Relaxed structures: TiCu6Ga

In TiCu6Ga, one Ga atom in 4 was replaced by Li or Hg. All runs used one cell of 32 atoms, in which the atoms and the lattice relaxed.

TiCu6Ga (P4/mmm), relaxed in PBE (Quantum ESPRESSO):
{"group": "P4/mmm", "cell": {"a": 3.851, "c": 6.957}, "sites": [["Cu", "1c", 0.5, 0.5, 0], ["Cu", "1d", 0.5, 0.5, 0.5], ["Cu", "4i", 0, 0.5, 0.2467], ["Ga", "1a", 0, 0, 0], ["Ti", "1b", 0, 0, 0.5]]}

Li substituting for Ga in TiCu6Ga (P4/mmm), 1 in 4, relaxed in PBE (Quantum ESPRESSO):
{"group": "I4/mmm", "cell": {"a": 7.518, "c": 14.528}, "sites": [["Cu", "8f", 0.25, 0.25, 0.25], ["Cu", "8h", 0.2494, 0.2494, 0], ["Cu", "16n", 0, 0.2477, 0.1231], ["Cu", "16n", 0, 0.2507, 0.3759], ["Ga", "2b", 0, 0, 0.5], ["Ga", "4c", 0, 0.5, 0], ["Li", "2a", 0, 0, 0], ["Ti", "4d", 0, 0.5, 0.25], ["Ti", "4e", 0, 0, 0.2503]]}

Hg substituting for Ga in TiCu6Ga (P4/mmm), 1 in 4, relaxed in PBE (Quantum ESPRESSO):
{"group": "I4/mmm", "cell": {"a": 7.561, "c": 14.663}, "sites": [["Cu", "8f", 0.25, 0.25, 0.25], ["Cu", "8h", 0.2439, 0.2439, 0.5], ["Cu", "16n", 0, 0.2485, 0.3752], ["Cu", "16n", 0, 0.2565, 0.1265], ["Ga", "2b", 0, 0, 0.5], ["Ga", "4c", 0, 0.5, 0], ["Hg", "2a", 0, 0, 0], ["Ti", "4d", 0, 0.5, 0.25], ["Ti", "4e", 0, 0, 0.2489]]}
